Relaxed structures: Pt2Al

Biaxial strain was applied to Pt2Al in the (100) plane. Positive strain is tensile. The atoms and the rest of the lattice relaxed, so that the only stress is the imposed one.

Pt2Al (Pnma), +0.5% biaxial strain in the (100) plane, relaxed in r2SCAN (VASP):
{"group": "Pnma", "cell": {"a": 5.387, "b": 4.096, "c": 7.981}, "sites": [["Al", "4c", 0.1877, 0.25, 0.1032], ["Pt", "4c", 0.0445, 0.25, 0.7908], ["Pt", "4c", 0.1596, 0.25, 0.4312]]}

Pt2Al (Pnma), +0.5% biaxial strain in the (100) plane, relaxed in PBEsol (VASP):
{"group": "Pnma", "cell": {"a": 5.361, "b": 4.082, "c": 7.956}, "sites": [["Al", "4c", 0.1852, 0.25, 0.1026], ["Pt", "4c", 0.0464, 0.25, 0.788], ["Pt", "4c", 0.1599, 0.25, 0.431]]}

Pt2Al (Pnma), +1% biaxial strain in the (100) plane, relaxed in r2SCAN (VASP):
{"group": "Pnma", "cell": {"a": 5.361, "b": 4.117, "c": 8.021}, "sites": [["Al", "4c", 0.1863, 0.25, 0.1032], ["Pt", "4c", 0.0442, 0.25, 0.7912], ["Pt", "4c", 0.1594, 0.25, 0.4314]]}

Pt2Al (Pnma), +1% biaxial strain in the (100) plane, relaxed in PBEsol (VASP):
{"group": "Pnma", "cell": {"a": 5.337, "b": 4.103, "c": 7.995}, "sites": [["Al", "4c", 0.1842, 0.25, 0.1027], ["Pt", "4c", 0.0461, 0.25, 0.7884], ["Pt", "4c", 0.1597, 0.25, 0.4313]]}

Pt2Al (Pnma), +1.5% biaxial strain in the (100) plane, relaxed in r2SCAN (VASP):
{"group": "Pnma", "cell": {"a": 5.337, "b": 4.137, "c": 8.06}, "sites": [["Al", "4c", 0.185, 0.25, 0.1032], ["Pt", "4c", 0.0439, 0.25, 0.7917], ["Pt", "4c", 0.1591, 0.25, 0.4315]]}

Pt2Al (Pnma), +1.5% biaxial strain in the (100) plane, relaxed in PBEsol (VASP):
{"group": "Pnma", "cell": {"a": 5.314, "b": 4.123, "c": 8.035}, "sites": [["Al", "4c", 0.1832, 0.25, 0.1029], ["Pt", "4c", 0.0457, 0.25, 0.789], ["Pt", "4c", 0.1595, 0.25, 0.4316]]}

Pt2Al (Pnma), +1.5% biaxial strain in the (100) plane, other dimensions held, relaxed in r2SCAN (VASP):
{"group": "Pnma", "cell": {"a": 5.413, "b": 4.137, "c": 8.06}, "sites": [["Al", "4c", 0.1878, 0.25, 0.1031], ["Pt", "4c", 0.0438, 0.25, 0.7918], ["Pt", "4c", 0.1591, 0.25, 0.4311]]}

Pt2Al (Pnma), +1.5% biaxial strain in the (100) plane, other dimensions held, relaxed in PBEsol (VASP):
{"group": "Pnma", "cell": {"a": 5.387, "b": 4.123, "c": 8.035}, "sites": [["Al", "4c", 0.1852, 0.25, 0.1026], ["Pt", "4c", 0.046, 0.25, 0.7887], ["Pt", "4c", 0.1594, 0.25, 0.431]]}
